KInSn (F-43m)

This crystal was derived from LiInSn (F-43m) by replacing Li by K.

Structure relaxed by PBEsol in the program VASP. Relaxed separately: the machine-learned potential PET-MAD-S 1.6.

Computing times, on virtual CPUs of a shared server
Method | k-points | One run
PBEsol (VASP) | 9×9×9 | 65 s on 1 CPU
PET-MAD-S 1.6 | n/a | under 1 s on 1 CPU
One run is the wall time to compute the 3-atom cell from scratch, at fixed geometry with those k-points, plus any analysis of its bands, orbitals and charges, which differs between methods.

The density of states is a broadened average over interpolated bands, and can be 20% or more from the value at the Fermi level itself. The orbitals' densities at the program's own Fermi level add up to more than the PBEsol density of states. Two such values in three are over 10% too low, and some by half.

data_KInSn
_symmetry_space_group_name_H-M 'F-43m'
_symmetry_Int_Tables_number 216
_cell_length_a 7.302
_cell_length_b 7.302
_cell_length_c 7.302
_cell_angle_alpha 90
_cell_angle_beta 90
_cell_angle_gamma 90
loop_
_atom_site_label
_atom_site_fract_x
_atom_site_fract_y
_atom_site_fract_z
K1 0 0 0.5
In1 0 0 0
Sn1 0.25 0.25 0.75

Property | Method and value
Formation energy (eV/atom) | PBEsol gives −0.076, PET-MAD-S 1.6 gives −0.177
Volume per atom (Å³) | PBEsol gives 32.44, PET-MAD-S 1.6 gives 33.61
Bulk modulus (GPa) | PBEsol gives 26, PET-MAD-S 1.6 gives 26
Density of states at E_F (states/eV per atom) | PBEsol gives 0.06
Shear modulus (GPa) | PBEsol gives 15, PET-MAD-S 1.6 gives 14
Debye temperature from elasticity (K) | PBEsol gives 184, PET-MAD-S 1.6 gives 180
Highest phonon at Γ (cm⁻¹) | PBEsol gives 166, PET-MAD-S 1.6 gives 165

It has no band gap in PBEsol.

At 0 K, PBEsol finds no imaginary vibration at the zone centre.